Relaxed structures: Li2O

In Li2O, one Li atom in 32 was replaced by Be or Sc. All runs used one cell of 48 atoms, in which the atoms and the lattice relaxed.

Be substituting for Li in Li2O (Fm-3m), 1 in 32, spin-polarized, relaxed in r2SCAN (our DFT code):
{"group": "I-43m", "cell": {"a": 9.147}, "sites": [["Be", "2a", 0, 0, 0], ["Li", "6b", 0, 0, 0.5], ["Li", "8c", 0.246, 0.246, 0.754], ["Li", "12d", 0, 0.25, 0.5], ["Li", "12e", 0, 0, 0.254], ["Li", "24g", 0.0068, 0.2504, 0.2504], ["O", "8c", 0.1095, 0.1095, 0.8905], ["O", "24g", 0.1247, 0.3729, 0.6271]]}

Be substituting for Li in Li2O (Fm-3m), 1 in 32, spin-polarized, relaxed in PBEsol (our DFT code):
{"group": "I-43m", "cell": {"a": 9.159}, "sites": [["Be", "2a", 0, 0, 0], ["Li", "6b", 0, 0, 0.5], ["Li", "8c", 0.2457, 0.2457, 0.7543], ["Li", "12d", 0, 0.25, 0.5], ["Li", "12e", 0, 0, 0.2538], ["Li", "24g", 0.0071, 0.2505, 0.2505], ["O", "8c", 0.1096, 0.1096, 0.8904], ["O", "24g", 0.1246, 0.3728, 0.6272]]}

Be substituting for Li in Li2O (Fm-3m), 1 in 32, spin-polarized, relaxed in LDA (GPAW):
{"group": "I-43m", "cell": {"a": 9.117}, "sites": [["Be", "2a", 0, 0, 0], ["Li", "6b", 0, 0, 0.5], ["Li", "8c", 0.2458, 0.2458, 0.7542], ["Li", "12d", 0, 0.25, 0.5], ["Li", "12e", 0, 0, 0.2546], ["Li", "24g", 0.0065, 0.2502, 0.2502], ["O", "8c", 0.1097, 0.1097, 0.8903], ["O", "24g", 0.1245, 0.3729, 0.6271]]}

Be substituting for Li in Li2O (Fm-3m), 1 in 32, spin-polarized, relaxed in CAM-B3LYP (VASP) (doubtful):
{"group": "I-43m", "cell": {"a": 9.076}, "sites": [["Be", "2a", 0, 0, 0], ["Li", "6b", 0, 0, 0.5], ["Li", "8c", 0.2464, 0.2464, 0.7536], ["Li", "12d", 0, 0.25, 0.5], ["Li", "12e", 0, 0, 0.2543], ["Li", "24g", 0.0065, 0.2504, 0.2504], ["O", "8c", 0.1099, 0.1099, 0.8901], ["O", "24g", 0.1246, 0.373, 0.627]]}

Be substituting for Li in Li2O (Fm-3m), 1 in 32, spin-polarized, relaxed in HSE06 (VASP) (doubtful):
{"group": "I-43m", "cell": {"a": 9.137}, "sites": [["Be", "2a", 0, 0, 0], ["Li", "6b", 0, 0, 0.5], ["Li", "8c", 0.2462, 0.2462, 0.7538], ["Li", "12d", 0, 0.25, 0.5], ["Li", "12e", 0, 0, 0.254], ["Li", "24g", 0.0066, 0.2504, 0.2504], ["O", "8c", 0.1096, 0.1096, 0.8904], ["O", "24g", 0.1246, 0.3729, 0.6271]]}

Sc substituting for Li in Li2O (Fm-3m), 1 in 32, spin-polarized, relaxed in r2SCAN (our DFT code):
{"group": "I-43m", "cell": {"a": 9.288}, "sites": [["Li", "6b", 0, 0, 0.5], ["Li", "8c", 0.2464, 0.2464, 0.2464], ["Li", "12d", 0, 0.25, 0.5], ["Li", "12e", 0, 0, 0.2688], ["Li", "24g", 0.001, 0.2506, 0.2506], ["O", "8c", 0.1318, 0.1318, 0.8682], ["O", "24g", 0.1208, 0.3755, 0.6245], ["Sc", "2a", 0, 0, 0]]}

Sc substituting for Li in Li2O (Fm-3m), 1 in 32, spin-polarized, relaxed in PBEsol (our DFT code):
{"group": "I-43m", "cell": {"a": 9.301}, "sites": [["Li", "6b", 0, 0, 0.5], ["Li", "8c", 0.2482, 0.2482, 0.2482], ["Li", "12d", 0, 0.25, 0.5], ["Li", "12e", 0, 0, 0.2702], ["Li", "24g", 0.0027, 0.2511, 0.2511], ["O", "8c", 0.1287, 0.1287, 0.8713], ["O", "24g", 0.1213, 0.375, 0.625], ["Sc", "2a", 0, 0, 0]]}

Sc substituting for Li in Li2O (Fm-3m), 1 in 32, spin-polarized, relaxed in LDA (GPAW):
{"group": "I-43m", "cell": {"a": 9.25}, "sites": [["Li", "6b", 0, 0, 0.5], ["Li", "8c", 0.2489, 0.2489, 0.2489], ["Li", "12d", 0, 0.25, 0.5], ["Li", "12e", 0, 0, 0.2698], ["Li", "24g", 0.0031, 0.2514, 0.2514], ["O", "8c", 0.1274, 0.1274, 0.8726], ["O", "24g", 0.122, 0.3747, 0.6253], ["Sc", "2a", 0, 0, 0]]}

Sc substituting for Li in Li2O (Fm-3m), 1 in 32, spin-polarized, relaxed in WC (SIESTA):
{"group": "I-43m", "cell": {"a": 9.408}, "sites": [["Li", "6b", 0, 0, 0.5], ["Li", "8c", 0.2486, 0.2486, 0.2486], ["Li", "12d", 0, 0.25, 0.5], ["Li", "12e", 0, 0, 0.2705], ["Li", "24g", 0.0032, 0.2513, 0.2513], ["O", "8c", 0.1274, 0.1274, 0.8726], ["O", "24g", 0.1214, 0.3749, 0.6251], ["Sc", "2a", 0, 0, 0]]}
